Relaxed structures: B2Al2NP3

A uniaxial stress strained B2Al2NP3 along [11-20]. Positive strain is tensile. Indices refer to the conventional cell of the ordered crystal (P3m1). The atoms and the rest of the lattice relaxed, so that the only stress is the imposed one.

B2Al2NP3 (P3m1), relaxed in r2SCAN (VASP):
{"group": "P3m1", "cell": {"a": 3.315, "c": 11.327}, "sites": [["Al", "1b", "1/3", "2/3", 0.009], ["Al", "1c", "2/3", "1/3", 0.7053], ["B", "1b", "1/3", "2/3", 0.5173], ["B", "1c", "2/3", "1/3", 0.276], ["N", "1b", "1/3", "2/3", 0.6576], ["P", "1b", "1/3", "2/3", 0.2194], ["P", "1c", "2/3", "1/3", 0.4516], ["P", "1c", "2/3", "1/3", 0.9118]]}

B2Al2NP3 (P3m1), relaxed in PBEsol (VASP):
{"group": "P3m1", "cell": {"a": 3.289, "c": 11.37}, "sites": [["Al", "1b", "1/3", "2/3", 0.0126], ["Al", "1c", "2/3", "1/3", 0.7032], ["B", "1b", "1/3", "2/3", 0.5164], ["B", "1c", "2/3", "1/3", 0.2773], ["N", "1b", "1/3", "2/3", 0.6559], ["P", "1b", "1/3", "2/3", 0.2215], ["P", "1c", "2/3", "1/3", 0.4516], ["P", "1c", "2/3", "1/3", 0.9097]]}

B2Al2NP3 (P3m1), -1% uniaxial strain along [11-20], relaxed in r2SCAN (VASP):
{"group": "Cm", "cell": {"a": 5.752, "b": 3.281, "c": 11.341, "beta": 90.04}, "sites": [["Al", "2a", 0.167, 0.5, 0.9904], ["Al", "2a", 0.3331, 0, 0.2948], ["B", "2a", 0.1661, 0.5, 0.4829], ["B", "2a", 0.3332, 0, 0.7237], ["N", "2a", 0.1656, 0.5, 0.3426], ["P", "2a", 0.1661, 0.5, 0.7804], ["P", "2a", 0.3331, 0, 0.5485], ["P", "2a", 0.3359, 0, 0.0886]]}

B2Al2NP3 (P3m1), -1% uniaxial strain along [11-20], relaxed in PBEsol (VASP):
{"group": "Cm", "cell": {"a": 5.71, "b": 3.256, "c": 11.384, "beta": 90.05}, "sites": [["Al", "2a", 0.1673, 0.5, 0.9871], ["Al", "2a", 0.3329, 0, 0.2967], ["B", "2a", 0.1657, 0.5, 0.4838], ["B", "2a", 0.3333, 0, 0.7225], ["N", "2a", 0.1651, 0.5, 0.3443], ["P", "2a", 0.166, 0.5, 0.7785], ["P", "2a", 0.3331, 0, 0.5485], ["P", "2a", 0.3365, 0, 0.0906]]}

B2Al2NP3 (P3m1), -0.5% uniaxial strain along [11-20], relaxed in r2SCAN (VASP):
{"group": "Cm", "cell": {"a": 5.747, "b": 3.298, "c": 11.334, "beta": 90.02}, "sites": [["Al", "2a", 0.1668, 0.5, 0.9907], ["Al", "2a", 0.3332, 0, 0.2948], ["B", "2a", 0.1663, 0.5, 0.4828], ["B", "2a", 0.3332, 0, 0.7238], ["N", "2a", 0.1661, 0.5, 0.3425], ["P", "2a", 0.1663, 0.5, 0.7805], ["P", "2a", 0.3332, 0, 0.5484], ["P", "2a", 0.3347, 0, 0.0884]]}

B2Al2NP3 (P3m1), -0.5% uniaxial strain along [11-20], relaxed in PBEsol (VASP):
{"group": "Cm", "cell": {"a": 5.703, "b": 3.273, "c": 11.377, "beta": 90.03}, "sites": [["Al", "2a", 0.167, 0.5, 0.9873], ["Al", "2a", 0.333, 0, 0.2968], ["B", "2a", 0.1662, 0.5, 0.4837], ["B", "2a", 0.3333, 0, 0.7226], ["N", "2a", 0.1659, 0.5, 0.3442], ["P", "2a", 0.1663, 0.5, 0.7785], ["P", "2a", 0.3332, 0, 0.5485], ["P", "2a", 0.335, 0, 0.0905]]}

B2Al2NP3 (P3m1), +0.5% uniaxial strain along [11-20], relaxed in r2SCAN (VASP):
{"group": "Cm", "cell": {"a": 5.736, "b": 3.331, "c": 11.322, "beta": 90.02}, "sites": [["Al", "2a", 0.1666, 0.5, 0.2947], ["Al", "2a", 0.3335, 0, 0.9911], ["B", "2a", 0.1666, 0.5, 0.724], ["B", "2a", 0.3331, 0, 0.4826], ["N", "2a", 0.3328, 0, 0.3423], ["P", "2a", 0.1666, 0.5, 0.5484], ["P", "2a", 0.1679, 0.5, 0.0881], ["P", "2a", 0.333, 0, 0.7806]]}

B2Al2NP3 (P3m1), +0.5% uniaxial strain along [11-20], relaxed in PBEsol (VASP):
{"group": "Cm", "cell": {"a": 5.69, "b": 3.306, "c": 11.361, "beta": 90.02}, "sites": [["Al", "2a", 0.1665, 0.5, 0.2968], ["Al", "2a", 0.3334, 0, 0.9877], ["B", "2a", 0.1668, 0.5, 0.7229], ["B", "2a", 0.3329, 0, 0.4836], ["N", "2a", 0.3326, 0, 0.344], ["P", "2a", 0.1666, 0.5, 0.5484], ["P", "2a", 0.1681, 0.5, 0.0901], ["P", "2a", 0.333, 0, 0.7785]]}

B2Al2NP3 (P3m1), +1% uniaxial strain along [11-20], relaxed in r2SCAN (VASP):
{"group": "Cm", "cell": {"a": 5.729, "b": 3.348, "c": 11.316, "beta": 90.05}, "sites": [["Al", "2a", 0.1663, 0.5, 0.2948], ["Al", "2a", 0.3337, 0, 0.9913], ["B", "2a", 0.1665, 0.5, 0.7241], ["B", "2a", 0.3327, 0, 0.4826], ["N", "2a", 0.3322, 0, 0.3422], ["P", "2a", 0.1664, 0.5, 0.5483], ["P", "2a", 0.1693, 0.5, 0.088], ["P", "2a", 0.3328, 0, 0.7807]]}

B2Al2NP3 (P3m1), +1% uniaxial strain along [11-20], relaxed in PBEsol (VASP):
{"group": "Cm", "cell": {"a": 5.683, "b": 3.322, "c": 11.351, "beta": 90.05}, "sites": [["Al", "2a", 0.1662, 0.5, 0.2968], ["Al", "2a", 0.3336, 0, 0.988], ["B", "2a", 0.1668, 0.5, 0.723], ["B", "2a", 0.3324, 0, 0.4835], ["N", "2a", 0.3318, 0, 0.3438], ["P", "2a", 0.1666, 0.5, 0.5484], ["P", "2a", 0.1697, 0.5, 0.0899], ["P", "2a", 0.3328, 0, 0.7786]]}

B2Al2NP3 (P3m1), +1% uniaxial strain along [11-20], other dimensions held, relaxed in r2SCAN (VASP):
{"group": "Cm", "cell": {"a": 5.741, "b": 3.348, "c": 11.329, "beta": 90.0}, "sites": [["Al", "2a", 0.1667, 0.5, 0.7052], ["Al", "2a", 0.3336, 0, 0.0086], ["B", "2a", 0.1664, 0.5, 0.2759], ["B", "2a", 0.3329, 0, 0.5175], ["N", "2a", 0.3327, 0, 0.6577], ["P", "2a", 0.1665, 0.5, 0.4517], ["P", "2a", 0.1687, 0.5, 0.912], ["P", "2a", 0.3327, 0, 0.2193]]}

B2Al2NP3 (P3m1), +1% uniaxial strain along [11-20], other dimensions held, relaxed in PBEsol (VASP):
{"group": "Cm", "cell": {"a": 5.697, "b": 3.322, "c": 11.37, "beta": 90.0}, "sites": [["Al", "2a", 0.1665, 0.5, 0.7032], ["Al", "2a", 0.3334, 0, 0.0119], ["B", "2a", 0.1667, 0.5, 0.2771], ["B", "2a", 0.3327, 0, 0.5165], ["N", "2a", 0.3323, 0, 0.6561], ["P", "2a", 0.1667, 0.5, 0.4517], ["P", "2a", 0.1689, 0.5, 0.9101], ["P", "2a", 0.3327, 0, 0.2214]]}
